Relaxed structures: Ag2CuClBr2

In Ag2CuClBr2, every Ag atom was replaced by Li or Na. Each began in the structure of Ag2CuClBr2, and the atoms and the lattice relaxed within its symmetry.

Ag2CuClBr2 (P3m1), unstable to distortion according to a learned potential, relaxed in RPBE+D3 (GPAW):
{"group": "P3m1", "cell": {"a": 3.959, "c": 9.672}, "sites": [["Ag", "1b", "1/3", "2/3", 0.3199], ["Ag", "1c", "2/3", "1/3", 0.6944], ["Br", "1a", 0, 0, 0.5093], ["Br", "1c", "2/3", "1/3", 0.1356], ["Cl", "1b", "1/3", "2/3", 0.8604], ["Cu", "1a", 0, 0, 0.9805]]}

Na2CuClBr2 (P3m1), unstable to distortion according to a learned potential, relaxed in RPBE+D3 (GPAW):
{"group": "P3m1", "cell": {"a": 4.113, "c": 9.594}, "sites": [["Br", "1a", 0, 0, 0.4966], ["Br", "1c", "2/3", "1/3", 0.1242], ["Cl", "1b", "1/3", "2/3", 0.8458], ["Cu", "1a", 0, 0, 0.0131], ["Na", "1b", "1/3", "2/3", 0.3209], ["Na", "1c", "2/3", "1/3", 0.6995]]}

Na2CuClBr2 (P3m1), held on the lattice of Ag2CuClBr2, relaxed in PBE (VASP):
{"group": "P3m1", "cell": {"a": 3.935, "c": 9.897}, "sites": [["Br", "1a", 0, 0, 0.503], ["Br", "1c", "2/3", "1/3", 0.1328], ["Cl", "1b", "1/3", "2/3", 0.8518], ["Cu", "1a", 0, 0, 0.9975], ["Na", "1b", "1/3", "2/3", 0.3239], ["Na", "1c", "2/3", "1/3", 0.691]]}
